Relaxed structures: Y6GeP2Se3

One point defect at a time was put into Y6GeP2Se3: P vacancy; Se vacancy (site 2 of 2); Se interstitial. The perfect cell has 36 atoms. Its lattice was held, and the atoms relaxed.

Y6GeP2Se3 (P-1), relaxed in r2SCAN:
{"group": "P-1", "cell": {"a": 4.064, "b": 8.188, "c": 9.138, "alpha": 103.56, "beta": 102.85, "gamma": 90.0}, "sites": [["Ge", "1a", 0, 0, 0], ["P", "2i", 0.3325, 0.6651, 0.6651], ["Se", "1c", 0, 0.5, 0], ["Se", "2i", 0.3327, 0.1677, 0.6654], ["Y", "2i", 0.1633, 0.0952, 0.3268], ["Y", "2i", 0.1715, 0.5721, 0.343], ["Y", "2i", 0.496, 0.7574, 0.9919]]}

Y6GeP2Se3 (started in P-1), relaxed in PBEsol (doubtful: it relaxed to a cell whose proportions differ from the given one's by over 8%):
{"group": "C2/m", "cell": {"a": 17.577, "b": 4.013, "c": 8.078, "beta": 103.83}, "sites": [["Ge", "2a", 0, 0, 0], ["P", "4i", 0.1673, 0.5, 0.3346], ["Se", "2c", 0, 0, 0.5], ["Se", "4i", 0.1669, 0.5, 0.8324], ["Y", "4i", 0.0039, 0.5, 0.2449], ["Y", "4i", 0.1644, 0, 0.0947], ["Y", "4i", 0.1712, 0, 0.5729]]}

A neutral P vacancy in Y6GeP2Se3 (P-1), 36-atom cell, relaxed in r2SCAN:
35
Lattice="-1.9725 4.0637 7.9472 -6.937 2.0318 -7.9509 -8.9096 -6.0955 -0.0037" pbc="T T T"
Se -10.25 -0.003 -6.618
P -13.517 -2.038 -5.285
Y -10.824 -1.974 -4.609
Se -7.935 -2.041 -3.974
Se -7.913 2.035 -3.98
Y -13.915 -0.006 -3.417
Y -5.068 2.032 -3.425
P -11.235 -0.015 -2.669
Y -8.429 -4.065 -1.912
Y -8.501 -0.002 -1.935
Y -8.509 4.068 -1.928
Se -14.5 -2.042 -1.346
Se -5.591 0.01 -1.342
Y -11.634 2.027 -0.771
Y -11.645 -1.96 -0.699
Y -2.741 -0.071 -0.686
Ge -8.921 -6.086 -0.016
Ge -8.921 -2.04 -0.02
Ge -8.909 2.031 -0.007
Y -6.187 -2.026 0.758
Y -15.092 -0.004 0.763
Y -6.189 2.029 0.755
Se -12.214 -0.002 1.341
Se -3.317 2.038 1.318
Y -9.309 -4.059 1.922
Y -9.314 0.005 1.923
Y -9.308 4.055 1.928
P -6.589 0 2.659
P -6.581 4.07 2.667
Y -12.803 -2.092 3.347
Y -3.901 0.006 3.405
Se -9.907 -2.023 3.972
Y -6.984 2.036 4.539
P -4.298 2.047 5.289
Se -7.574 -0.002 6.612

A neutral P vacancy in Y6GeP2Se3 (P-1), 36-atom cell, relaxed in PBEsol (doubtful: it relaxed to a cell whose proportions differ from the given one's by over 8%):
35
Lattice="-1.9397 4.0129 7.8413 -6.849 2.0065 -7.8518 -8.7887 -6.0194 -0.0104" pbc="T T T"
Se -10.109 -0.002 -6.539
P -13.338 -2.013 -5.228
Y -10.672 -1.948 -4.564
Se -7.829 -2.014 -3.928
Se -7.807 2.009 -3.933
Y -13.736 -0.006 -3.376
Y -5.012 2.007 -3.377
P -11.082 -0.014 -2.64
Y -8.315 -4.014 -1.912
Y -8.379 -0.002 -1.935
Y -8.388 4.018 -1.926
Se -14.313 -2.015 -1.338
Se -5.523 0.008 -1.328
Y -11.497 2.001 -0.763
Y -11.503 -1.939 -0.697
Y -2.721 -0.066 -0.676
Ge -8.799 -6.01 -0.021
Ge -8.798 -2.013 -0.025
Ge -8.788 2.006 -0.014
Y -6.083 -1.999 0.738
Y -14.869 -0.004 0.736
Y -6.086 2.002 0.733
Se -12.042 -0.004 1.312
Se -3.264 2.013 1.3
Y -9.19 -4.007 1.907
Y -9.193 0.006 1.911
Y -9.189 4.004 1.914
P -6.497 -0.001 2.616
P -6.49 4.019 2.624
Y -12.618 -2.067 3.287
Y -3.837 0.006 3.351
Se -9.767 -1.999 3.912
Y -6.894 2.01 4.481
P -4.235 2.021 5.22
Se -7.476 -0.002 6.519

A neutral Se vacancy (site 2 of 2) in Y6GeP2Se3 (P-1), 36-atom cell, relaxed in r2SCAN:
35
Lattice="-1.9725 4.0637 7.9472 -6.937 2.0318 -7.9509 -8.9096 -6.0955 -0.0037" pbc="T T T"
Se -10.253 -0.012 -6.624
P -13.519 -2.031 -5.294
Y -10.825 -2.021 -4.556
Se -7.929 -2.033 -3.978
Se -7.922 2.031 -3.976
Y -13.928 0.003 -3.398
Y -4.996 2.028 -3.408
P -11.231 -4.053 -2.66
P -11.234 -0.013 -2.678
Y -8.497 -4.064 -1.936
Y -8.515 0.001 -1.927
Y -8.496 4.064 -1.932
Se -14.506 -2.033 -1.338
Se -5.597 0.002 -1.335
Y -11.646 -2.047 -0.767
Y -11.647 2.052 -0.787
Y -2.713 0.001 -0.742
Ge -8.922 -2.027 0.004
Ge -17.79 0.001 0.003
Ge -8.926 2.024 0.003
Y -6.184 -2.037 0.749
Y -15.073 -0.002 0.748
Y -6.186 2.039 0.755
Se -3.312 2.044 1.332
Y -9.321 -4.057 1.929
Y -9.319 -0.001 1.938
Y -9.318 4.055 1.926
P -6.607 -0.001 2.655
P -6.579 4.065 2.657
Y -12.8 -2.046 3.408
Y -3.907 0.001 3.38
Se -9.902 -2.029 3.968
Y -6.989 2.032 4.548
P -4.295 2.034 5.281
Se -7.57 -0.003 6.618

A neutral Se vacancy (site 2 of 2) in Y6GeP2Se3 (P-1), 36-atom cell, relaxed in PBEsol (doubtful: it relaxed to a cell whose proportions differ from the given one's by over 8%):
35
Lattice="-1.9397 4.0129 7.8413 -6.849 2.0065 -7.8518 -8.7887 -6.0194 -0.0104" pbc="T T T"
Se -10.111 -0.013 -6.547
P -13.341 -2.007 -5.236
Y -10.677 -1.991 -4.508
Se -7.824 -2.008 -3.933
Se -7.819 2.006 -3.931
Y -13.75 0.004 -3.355
Y -4.941 2.003 -3.36
P -11.081 -0.014 -2.65
P -11.08 -4 -2.631
Y -8.373 -4.014 -1.938
Y -8.39 0.001 -1.929
Y -8.373 4.014 -1.932
Se -14.317 -2.007 -1.33
Se -5.528 0.002 -1.32
Y -11.503 -2.023 -0.763
Y -11.504 2.028 -0.785
Y -2.695 0.001 -0.729
Ge -8.8 -2.001 -0.003
Ge -17.545 0.001 -0.01
Ge -8.804 1.998 -0.005
Y -6.078 -2.013 0.73
Y -14.855 -0.001 0.724
Y -6.081 2.014 0.736
Se -3.259 2.02 1.311
Y -9.202 -4.005 1.916
Y -9.195 -0.002 1.922
Y -9.199 4.004 1.913
P -6.52 -0.001 2.612
P -6.488 4.016 2.615
Y -3.845 0.001 3.323
Y -12.618 -2.025 3.353
Se -9.765 -2.003 3.907
Y -6.899 2.006 4.49
P -4.232 2.008 5.211
Se -7.468 -0.003 6.527

A neutral Se interstitial in Y6GeP2Se3 (P-1), 36-atom cell, relaxed in r2SCAN:
37
Lattice="-1.9725 4.0637 7.9472 -6.937 2.0318 -7.9509 -8.9096 -6.0955 -0.0037" pbc="T T T"
Se -10.59 -0.021 -6.538
P -13.594 -2.042 -5.333
Y -10.918 -2.036 -4.608
Se -7.947 2.019 -4.049
Y -13.971 -0.001 -3.477
Y -5.012 2.042 -3.453
P -11.255 -4.053 -2.748
P -11.285 -0.014 -2.735
Y -8.346 4.072 -2.139
Y -8.545 -4.039 -2.022
Y -8.566 -0.028 -2.019
Se -14.497 -2.028 -1.398
Se -5.653 -0.005 -1.421
Y -2.839 0.079 -0.88
Y -11.736 1.977 -0.878
Y -11.687 -2.035 -0.831
Se -10.151 4.093 -0.253
Ge -8.81 -5.944 -0.054
Ge -9.008 -2.034 -0.083
Ge -8.812 1.887 -0.058
Y -6.318 -2.045 0.691
Y -15.081 0.012 0.704
Y -6.176 2.024 0.691
Se -12.235 0.015 1.255
Se -3.329 2.021 1.253
Y -9.362 -4.041 1.873
Y -9.355 -0.014 1.865
Y -9.133 4.045 2.127
P -6.653 0.001 2.6
P -6.511 4.068 2.619
Y -12.797 -2.02 3.307
Y -3.98 -0.019 3.319
Se -9.905 -1.999 3.882
Se -9.932 2.01 3.918
Y -6.996 2.02 4.49
P -4.358 2.034 5.028
Se -7.618 0.001 6.536

A neutral Se interstitial in Y6GeP2Se3 (P-1), 36-atom cell, relaxed in PBEsol (doubtful: it relaxed to a cell whose proportions differ from the given one's by over 8%):
37
Lattice="-1.9397 4.0129 7.8413 -6.849 2.0065 -7.8518 -8.7887 -6.0194 -0.0104" pbc="T T T"
Se -10.41 -0.015 -6.477
P -13.413 -2.016 -5.283
Y -10.767 -2.018 -4.564
Se -7.839 1.993 -4
Y -13.785 0.002 -3.44
Y -4.956 2.017 -3.404
P -11.108 -4.004 -2.712
P -11.134 -0.018 -2.711
Y -8.215 4.035 -2.176
Y -8.434 -3.99 -2.025
Y -8.453 -0.038 -2.033
Se -14.311 -1.999 -1.389
Se -5.601 0.002 -1.398
Y -2.828 0.068 -0.864
Y -11.612 1.949 -0.885
Y -11.551 -2.012 -0.828
Se -9.975 4.023 -0.269
Ge -8.711 -5.881 -0.055
Ge -8.879 -2.007 -0.088
Ge -8.707 1.873 -0.078
Y -6.211 -2.013 0.675
Y -14.851 0.003 0.688
Y -6.063 2.01 0.686
Se -12.056 0.012 1.226
Se -3.271 2 1.241
Y -9.242 -3.985 1.869
Y -9.232 -0.011 1.858
Y -9.025 3.989 2.131
P -6.558 0.008 2.554
P -6.423 4.014 2.584
Y -12.614 -1.991 3.254
Y -3.914 -0.012 3.273
Se -9.764 -1.957 3.814
Se -9.799 1.971 3.863
Y -6.908 1.995 4.44
P -4.286 2.012 4.981
Se -7.536 -0.006 6.451
